AgAcPH (P4/nmm)

AgAcPH was derived from LiAcPH (P4/nmm) by replacing Li by Ag.

The geometry is from HSE06 (our DFT code, 590 eV cutoff) under symmetry constraints. Single-point runs followed with r2SCAN+SOC (our DFT code). Values from r2SCAN (our DFT code) and the machine-learned potential SevenNet-0 follow a separate relaxation.

Computing times, on virtual CPUs of a shared Intel Xeon server
Method | k-points | One run
HSE06 (our DFT code) | 9×9×5 | 2.5 min on 12 CPUs
HSE06 (VASP) | 4×4×2 | not given
r2SCAN (our DFT code) | 9×9×5 | 3.8 min on 1 CPU
r2SCAN+SOC (our DFT code) | 9×9×5 | 3.9 min on 2 CPUs
mBEEF (VASP) | 9×9×5 | not given
SevenNet-0 | n/a | under 1 s on 1 CPU
One run is the wall time to compute the 8-atom cell from scratch, at fixed geometry with those k-points, plus any analysis of its bands, orbitals and charges, which differs between methods. Semilocal runs correct the energies, forces and stresses of HSE06 (VASP) for a coarse k-mesh, and a single run's time leaves them out.

The formation energy's elemental references include orthorhombic P.

The crystal is tetragonal (P4/nmm). Its primitive cell in fractional coordinates:
a, b, c = 4.199, 4.199, 8.587 Å; α, β, γ = 90°, 90°, 90°
H 0 0 0.5
H 0.5 0.5 0.5
Ag 0 0 0
Ag 0.5 0.5 0
P 0.5 0 0.8006
P 0 0.5 0.1994
Ac 0.5 0 0.3255
Ac 0 0.5 0.6745

Property | Method and value
Band gap (eV) | HSE06 gives 0.48, r2SCAN gives 0.30, r2SCAN+SOC gives 0.26
Formation energy (eV/atom) | HSE06 gives −0.836, r2SCAN gives −0.847, SevenNet-0 gives −0.721
Volume per atom (Å³) | HSE06 gives 18.93, r2SCAN gives 19.10, SevenNet-0 gives 18.78
Bulk modulus (GPa) | SevenNet-0 gives 80
Shear modulus (GPa) | SevenNet-0 gives 30
Debye temperature from elasticity (K) | SevenNet-0 gives 240
Highest phonon at Γ (cm⁻¹) | SevenNet-0 gives 914

In HSE06 the gap is indirect; the valence edge is mainly P p and Ag d; the conduction edge is mainly Ac d. All-electron PBEsol in the program FLEUR disagrees on the band gap, giving 0.00 eV. PBEsol in our DFT code disagrees on the band gap, giving 0.00 eV.

At 0 K, PBEsol in our DFT code finds no imaginary vibration at the zone centre.